Relaxed structures: ZnMnSeS

Biaxial strain was applied to ZnMnSeS in the (0001) plane. Positive strain is tensile. Indices refer to the conventional cell of the ordered crystal (P3m1). The atoms and the rest of the lattice relaxed, so that the only stress is the imposed one.

ZnMnSeS (P3m1), spin-polarized, relaxed in PBE (GPAW):
{"group": "P3m1", "cell": {"a": 4.01, "c": 26.364}, "sites": [["Mn", "1a", 0, 0, 0.1122], ["Mn", "1a", 0, 0, 0.6354], ["Mn", "1b", "1/3", "2/3", 0.248], ["Mn", "1b", "1/3", "2/3", 0.7578], ["S", "1a", 0, 0, 0.7274], ["S", "1a", 0, 0, 0.9667], ["S", "1b", "1/3", "2/3", 0.0832], ["S", "1b", "1/3", "2/3", 0.8496], ["Se", "1a", 0, 0, 0.2095], ["Se", "1a", 0, 0, 0.4713], ["Se", "1b", "1/3", "2/3", 0.3441], ["Se", "1b", "1/3", "2/3", 0.5976], ["Zn", "1a", 0, 0, 0.3772], ["Zn", "1a", 0, 0, 0.877], ["Zn", "1b", "1/3", "2/3", 0.5035], ["Zn", "1b", "1/3", "2/3", 0.9935]]}

ZnMnSeS (P3m1), -1.6% biaxial strain in the (0001) plane, spin-polarized, relaxed in PBE (GPAW):
{"group": "P3m1", "cell": {"a": 3.946, "c": 26.698}, "sites": [["Mn", "1a", 0, 0, 0.1131], ["Mn", "1a", 0, 0, 0.6361], ["Mn", "1b", "1/3", "2/3", 0.2491], ["Mn", "1b", "1/3", "2/3", 0.7588], ["S", "1a", 0, 0, 0.7267], ["S", "1a", 0, 0, 0.9661], ["S", "1b", "1/3", "2/3", 0.0821], ["S", "1b", "1/3", "2/3", 0.8493], ["Se", "1a", 0, 0, 0.2089], ["Se", "1a", 0, 0, 0.4705], ["Se", "1b", "1/3", "2/3", 0.3437], ["Se", "1b", "1/3", "2/3", 0.5964], ["Zn", "1a", 0, 0, 0.378], ["Zn", "1a", 0, 0, 0.8775], ["Zn", "1b", "1/3", "2/3", 0.5039], ["Zn", "1b", "1/3", "2/3", 0.9937]]}

ZnMnSeS (P3m1), -0.8% biaxial strain in the (0001) plane, spin-polarized, relaxed in PBE (GPAW):
{"group": "P3m1", "cell": {"a": 3.978, "c": 26.532}, "sites": [["Mn", "1a", 0, 0, 0.1127], ["Mn", "1a", 0, 0, 0.6358], ["Mn", "1b", "1/3", "2/3", 0.2485], ["Mn", "1b", "1/3", "2/3", 0.7583], ["S", "1a", 0, 0, 0.7271], ["S", "1a", 0, 0, 0.9664], ["S", "1b", "1/3", "2/3", 0.0826], ["S", "1b", "1/3", "2/3", 0.8495], ["Se", "1a", 0, 0, 0.2092], ["Se", "1a", 0, 0, 0.4709], ["Se", "1b", "1/3", "2/3", 0.3439], ["Se", "1b", "1/3", "2/3", 0.597], ["Zn", "1a", 0, 0, 0.3776], ["Zn", "1a", 0, 0, 0.8773], ["Zn", "1b", "1/3", "2/3", 0.5037], ["Zn", "1b", "1/3", "2/3", 0.9936]]}

ZnMnSeS (P3m1), +0.8% biaxial strain in the (0001) plane, spin-polarized, relaxed in PBE (GPAW):
{"group": "P3m1", "cell": {"a": 4.042, "c": 26.194}, "sites": [["Mn", "1a", 0, 0, 0.1118], ["Mn", "1a", 0, 0, 0.6351], ["Mn", "1b", "1/3", "2/3", 0.2474], ["Mn", "1b", "1/3", "2/3", 0.7572], ["S", "1a", 0, 0, 0.7278], ["S", "1a", 0, 0, 0.967], ["S", "1b", "1/3", "2/3", 0.0837], ["S", "1b", "1/3", "2/3", 0.8497], ["Se", "1a", 0, 0, 0.2098], ["Se", "1a", 0, 0, 0.4717], ["Se", "1b", "1/3", "2/3", 0.3443], ["Se", "1b", "1/3", "2/3", 0.5982], ["Zn", "1a", 0, 0, 0.3768], ["Zn", "1a", 0, 0, 0.8767], ["Zn", "1b", "1/3", "2/3", 0.5034], ["Zn", "1b", "1/3", "2/3", 0.9934]]}

ZnMnSeS (P3m1), +1.6% biaxial strain in the (0001) plane, spin-polarized, relaxed in PBE (GPAW):
{"group": "P3m1", "cell": {"a": 4.074, "c": 26.024}, "sites": [["Mn", "1a", 0, 0, 0.1113], ["Mn", "1a", 0, 0, 0.6348], ["Mn", "1b", "1/3", "2/3", 0.2467], ["Mn", "1b", "1/3", "2/3", 0.7567], ["S", "1a", 0, 0, 0.7281], ["S", "1a", 0, 0, 0.9673], ["S", "1b", "1/3", "2/3", 0.0842], ["S", "1b", "1/3", "2/3", 0.8499], ["Se", "1a", 0, 0, 0.2101], ["Se", "1a", 0, 0, 0.4721], ["Se", "1b", "1/3", "2/3", 0.3444], ["Se", "1b", "1/3", "2/3", 0.5988], ["Zn", "1a", 0, 0, 0.3765], ["Zn", "1a", 0, 0, 0.8764], ["Zn", "1b", "1/3", "2/3", 0.5033], ["Zn", "1b", "1/3", "2/3", 0.9933]]}

ZnMnSeS (P3m1), +1.6% biaxial strain in the (0001) plane, other dimensions held, spin-polarized, relaxed in PBE (GPAW):
{"group": "P3m1", "cell": {"a": 4.074, "c": 26.364}, "sites": [["Mn", "1a", 0, 0, 0.1118], ["Mn", "1a", 0, 0, 0.635], ["Mn", "1b", "1/3", "2/3", 0.2472], ["Mn", "1b", "1/3", "2/3", 0.757], ["S", "1a", 0, 0, 0.7277], ["S", "1a", 0, 0, 0.967], ["S", "1b", "1/3", "2/3", 0.0838], ["S", "1b", "1/3", "2/3", 0.8496], ["Se", "1a", 0, 0, 0.21], ["Se", "1a", 0, 0, 0.4717], ["Se", "1b", "1/3", "2/3", 0.3443], ["Se", "1b", "1/3", "2/3", 0.5984], ["Zn", "1a", 0, 0, 0.3768], ["Zn", "1a", 0, 0, 0.8767], ["Zn", "1b", "1/3", "2/3", 0.5034], ["Zn", "1b", "1/3", "2/3", 0.9936]]}
